Monoclinic Ca4Ni9O17 from first principles

The starting structure is that of Ca4Fe9O17 (C2), with Fe replaced by Ni.

VASP relaxed the atoms and the lattice in PBE+U, with PBE PAW potentials (O, Ca_pv, Ni_pv), a 520 eV cutoff, Gaussian smearing of 0.05 eV, U = 6.2 eV on Ni d and 5×5×2 k-points along the computed cell's own vectors. r2SCAN was run once at that geometry, with no U, from the same starting spins. The spins are collinear and spin–orbit coupling is left out, so no moment has an orbital part. An atom's moment is the part within a sphere round it, so the atoms' moments needn't add up to the cell's. In a test, such moments on V to Ni lay typically 0.2 to 0.4 μB from measured ordered moments. In a test, a search of spin orders like the one below ended with antiparallel spins for three in four known antiferromagnets, and with parallel ones for seven in eight ferromagnets.

Computing times, on virtual CPUs of a shared Intel Xeon server
Method | k-points | Work | Runs | Total CPU time
PBE+U (VASP) | 5×5×2 | 1 cell of 30 atoms, relaxed | 19 | 68 h
r2SCAN (VASP) | 5×5×2 | 1 cell of 30 atoms, fixed geometry | 1 | 4.8 h
A total includes any relaxation, mostly from another method's geometry, and further runs for band edges, spin states, other properties or references, whose cells and meshes can differ.

In a metal, r2SCAN tends to overstate moments. The PBE+U formation energy is against the pure elements, each relaxed by the same method but with no U on Ni. It includes the fitted corrections of Wang et al. (2021) that the Materials Project uses: −0.687 eV for each O and −2.541 eV for each Ni. In a test on known compounds, such values lay typically 0.05 eV per atom from measured enthalpies, and over 0.18 in one case of ten. It doesn't show whether the crystal is stable against other compounds.

The crystal is monoclinic, C2 (No. 5), with a = 10.514 Å, b = 6.025 Å, c = 10.934 Å, β = 99.5°. These and the sites are of the conventional cell, and the computed one has 30 atoms.

Element | Site | Position | Spin moment in PBE+U (μB) | Spin moment in r2SCAN (μB)
O | 4c | 0.1690, 0.9998, 0.0169 | −0.02 | 0.13
O | 4c | 0.0097, 0.1509, 0.1741 | 0.09 | 0.18
O | 4c | 0.2149, 0.6403, 0.1752 | 0.10 | 0.18
O | 4c | 0.3654, 0.2049, 0.1744 | 0.09 | 0.18
O | 2a | 0, 0.5017, 0 | −0.04 | 0.18
O | 4c | 0.1605, 0.2505, 0.4052 | −0.17 | −0.01
O | 4c | 0.3621, 0.2571, 0.5945 | −0.13 | 0.03
O | 4c | 0.0957, 0.0089, 0.6026 | −0.03 | 0.14
O | 4c | 0.0961, 0.4863, 0.5952 | −0.13 | 0.06
Ca | 4c | 0.0417, 0.4997, 0.2514 | 0.03 | 0.03
Ca | 4c | 0.2088, 0.9985, 0.2460 | 0.03 | 0.03
Ni | 4c | 0.1690, 0.6675, 0.0002 | 1.48 | 1.18
Ni | 2a | 0, 0.1624, 0 | 1.48 | 1.19
Ni | 4c | 0.1290, 0.0005, 0.7866 | 2.06 | 1.88
Ni | 4c | 0.2499, 0.0039, 0.5085 | 1.54 | 1.20
Ni | 2b | 0, 0.7528, 1/2 | 1.31 | 0.91
Ni | 2b | 0, 0.2485, 1/2 | 1.36 | 0.92

Net spin moment of the 30-atom cell: PBE+U gives 14.00 μB, r2SCAN gives 14.00 μB
Formation energy: PBE+U gives −1.598 eV/atom
Volume: PBE+U gives 11.38 Å³ per atom

In PBE+U the state given has parallel spins, and no gap or one of under 0.1 eV. Its spins started with sizes of 3 μB on Ni. The crystal was first relaxed from a start with parallel spins, and two other patterns of signs were then tried at that geometry. The first state is the one given. The nearest other had antiparallel spins that cancel, and lay 2 meV per atom of Ni above it. So small a difference leaves the true order open. The relaxation kept the symmetry of the atoms and their starting spins. Any distortions of under 0.02 Å were then averaged out.